Crystal record: C6H23N3NiO7Se (P-1)

This crystal was modelled from C6H23N3NiO7S (P-1) by replacing S by Se.

Method
Structure relaxed by rVV10 in our DFT code. Also run on that structure: the hybrid HSE06 (our DFT code).

Computing times, on virtual CPUs of a shared AMD EPYC server
Method | k-points | One run
rVV10 (our DFT code) | 3×3×2 | 86 s on 4 CPUs
r2SCAN+rVV10 (VASP) | 3×3×2 | not given
B3LYP (VASP) | 2×2×1 | not given
HSE06 (our DFT code) | 2×2×1 | 82 s on 4 CPUs
PBEsol+DMFT (w2dynamics) | 6×4×4 | not given
One run is the wall time to compute the 82-atom cell from scratch, at fixed geometry with those k-points, plus any analysis of its bands, orbitals and charges, which differs between methods. DMFT's k-points and times are for primitive cells, which can have fewer atoms, and one run covers its bands and all the iterations of its loop.

The formation energy's elemental references include diamond-cubic C. Bulk C6H23N3NiO7Se was computed with parallel spins. At its relaxed geometry under rVV10, one antiparallel start ends within 15 meV per magnetic atom, so the true order is left open.

Structure
The crystal is triclinic (P-1). Its primitive cell in extended XYZ format, in Å:
82
Lattice="7.3687 0.0443 0.1669 1.7483 8.2652 -0.0681 3.7021 2.5134 11.4346" pbc="T T T"
H 4.759 7.43 4.54
H 8.06 3.393 6.994
H 3.279 8.006 4.995
H 9.54 2.817 6.538
H 8.001 1.326 1.689
H 4.818 9.497 9.845
H 3.801 3.558 3.248
H 9.018 7.265 8.286
H 2.207 3.851 2.908
H 10.612 6.972 8.625
H 4.029 5.947 3.119
H 8.79 4.876 8.414
H 2.632 5.996 4.211
H 10.187 4.827 7.323
H 9.179 6.15 2.116
H 3.641 4.673 9.418
H 8.901 7.724 2.839
H 3.918 3.098 8.695
H 2.58 7.484 0.21
H 10.239 3.338 11.324
H 4.092 7.179 1.069
H 8.727 3.644 10.464
H 3.244 1.003 0.195
H 9.575 9.82 11.339
H 5.408 3.619 10.771
H 7.411 7.203 0.763
H 1.314 3.366 0.543
H 11.505 7.457 10.991
H 6.216 5.826 10.697
H 6.603 4.997 0.837
H 4.338 3.067 1.031
H 8.481 7.755 10.502
H 3.467 4.609 1.044
H 9.352 6.214 10.489
H 5.078 1.187 2.446
H 7.742 9.636 9.088
H 6.429 8.122 3.168
H 6.39 2.7 8.366
H 5.253 9.527 5.819
H 7.566 1.296 5.714
H 4.338 2.32 4.982
H 8.481 8.503 6.552
H 5.797 4.809 7.549
H 7.023 6.014 3.984
H 5.87 3.855 6.257
H 6.949 6.968 5.276
C 3.217 6.591 3.49
C 9.602 4.232 8.043
C 2.326 7.003 2.319
C 10.493 3.82 9.214
C 3.101 7.649 1.17
C 9.718 3.174 10.363
C 2.235 1.433 0.247
C 10.584 9.39 11.286
C 2.303 2.958 0.281
C 10.516 7.865 11.252
C 3.358 3.525 1.226
C 9.461 7.298 10.308
N 3.85 7.75 4.179
N 8.969 3.073 7.355
N 1.565 0.842 1.438
N 11.254 9.981 10.096
N 3.017 3.266 2.651
N 9.802 7.557 8.883
O 8.005 2.141 4.325
O 4.814 8.682 7.208
O 5.565 3.437 4.554
O 7.254 7.386 6.98
O 7.64 4.593 3.149
O 5.179 6.23 8.385
O 6.354 2.364 2.137
O 6.465 8.459 9.396
O 6.098 8.783 2.496
O 6.721 2.04 9.037
O 3.447 1.902 5.123
O 9.372 8.921 6.41
O 6.132 3.939 7.208
O 6.687 6.884 4.325
Se 6.882 3.149 3.531
Se 5.937 7.674 8.003
Ni 2.507 1.313 3.263
Ni 10.312 9.51 8.271

Properties
Property | rVV10 | HSE06
Band gap (eV) | 1.29 | 4.29
Formation energy (eV/atom) | −0.498 | n/a
Spin moment per atom (μB) | 0.05 | 0.05
Volume per atom (Å³) | 8.44 | n/a

In rVV10 the valence edge is mainly Ni d and N p; the conduction edge is mainly Ni d. Dynamical mean-field theory (PBEsol+DMFT in w2dynamics; U = 8.9 eV and J = 0.93 eV on Ni d; a static U of 6 eV on N p and 8 eV on O p and 3 eV on Se p) describes the paramagnet at 600 K. Such results depend on U and J, and a gap is typically 0.6 eV off. The paramagnet is an insulator, whose states are 37% Ni d just below the gap and 1% just above. It has a gap of about 3.0 eV and unscreened d moments of up to 1.9 μB.

Stability
At 0 K, rVV10 finds no imaginary vibration at the zone centre.